Relaxed structures: NdRh2Si2

Films of NdRh2Si2 with (100) faces were cut to different thicknesses. Each has the bulk's composition, and bare surfaces. The in-plane lattice was held at the bulk's, and all atoms relaxed.

The (100) surface of NdRh2Si2 (I4/mmm), 4.1 Å film, relaxed in PBEsol (VASP):
10
Lattice="10.0866 0 0 0 4.0578 0 0 0 15.0289" pbc="T T F"
Si 1.292 2.029 6.424
Si 8.795 2.029 6.424
Rh 2.412 0 6.604
Rh 7.675 0 6.604
Nd 5.043 2.029 6.727
Nd 0 0 8.302
Rh 2.631 2.029 8.425
Rh 7.455 2.029 8.425
Si 3.752 0 8.605
Si 6.335 0 8.605

The (100) surface of NdRh2Si2 (I4/mmm), 6.1 Å film, relaxed in PBEsol (VASP):
15
Lattice="10.0866 0 0 0 4.0578 0 0 0 17.0578" pbc="T T F"
Si 1.297 2.029 6.462
Nd 5.043 2.029 6.529
Si 8.789 2.029 6.462
Rh 2.473 0 6.605
Rh 7.614 0 6.605
Nd 0 0 8.529
Si 3.791 0 8.529
Si 6.296 0 8.529
Rh 2.576 2.029 8.529
Rh 7.51 2.029 8.529
Rh 2.473 0 10.453
Rh 7.614 0 10.453
Nd 5.043 2.029 10.529
Si 1.297 2.029 10.596
Si 8.789 2.029 10.596

The (100) surface of NdRh2Si2 (I4/mmm), 8.1 Å film, relaxed in PBEsol (VASP):
20
Lattice="10.0866 0 0 0 4.0578 0 0 0 19.0867" pbc="T T F"
Si 1.358 2.029 6.431
Si 8.728 2.029 6.431
Rh 2.507 0 6.62
Rh 7.579 0 6.62
Nd 5.043 2.029 6.574
Nd 0 0 8.375
Rh 2.56 2.029 8.544
Rh 7.526 2.029 8.544
Si 3.798 0 8.572
Si 6.288 0 8.572
Rh 2.483 0 10.542
Rh 7.604 0 10.542
Si 1.245 2.029 10.515
Si 8.842 2.029 10.515
Nd 5.043 2.029 10.712
Nd 0 0 12.512
Rh 2.536 2.029 12.467
Rh 7.551 2.029 12.467
Si 3.685 0 12.655
Si 6.402 0 12.655
